Crystal record: SnAs4Se7 (P-3m1)

SnAs4Se7 was derived from SnSb4Se7 (P-3m1) by replacing Sb by As.

Method
rev-vdW-DF2: plane-wave DFT (VASP), gave the structure
LDA: plane-wave DFT (GPAW), relaxed for itself
BEEF-vdW: plane-wave DFT (VASP), relaxed for itself

Computing times, on virtual CPUs of a shared Intel Xeon server
Method | k-points | One run
rev-vdW-DF2 (VASP) | 8×8×1 | not given
LDA (GPAW) | 8×8×1 | 87 s on 2 CPUs
BEEF-vdW (VASP) | 8×8×1 | not given
HSE06 (VASP) | 8×8×1 | not given
One run is the wall time to compute the 12-atom cell from scratch, at fixed geometry with those k-points, plus any analysis of its bands, orbitals and charges, which differs between methods. HSE06 (VASP) takes its exact exchange from every second k-point along each axis.

BEEF-vdW is a GGA with nonlocal correlation for dispersion forces, fitted with surface chemistry in mind. BEEF-vdW typically makes a semiconductor's gap 0.9 eV too narrow.

Structure
The crystal is trigonal (P-3m1). Its primitive cell in extended XYZ format, in Å:
12
Lattice="3.8749 0 0 -1.9374 3.3558 0 0 0 21.8037" pbc="T T T"
Se 0 0 10.902
Se 0 0 5.091
Se 0 0 16.713
Se 0 2.237 14.084
Se 1.937 1.119 7.719
Se 0 2.237 19.894
Se 1.937 1.119 1.91
Sn 0 0 0
As 0 2.237 3.665
As 1.937 1.119 18.139
As 0 2.237 9.171
As 1.937 1.119 12.633

Sn has 6 Se at 2.94 Å; As has 6 Se at 2.65 to 2.84 Å.

Properties
Band gap (eV): rev-vdW-DF2 gives 0.13, LDA gives 0.00, BEEF-vdW gives 0.39
Formation energy (eV/atom): rev-vdW-DF2 gives −0.173, LDA gives −0.170, BEEF-vdW gives −0.128
Volume per atom (Å³): rev-vdW-DF2 gives 23.63, LDA gives 22.04, BEEF-vdW gives 25.72
Bulk modulus (GPa): rev-vdW-DF2 gives 44
Harmonic-mean electron mass (m_e): BEEF-vdW gives 0.158
Shear modulus (GPa): rev-vdW-DF2 gives 29

The rev-vdW-DF2 gap is so narrow that the bands may be crossed or inverted.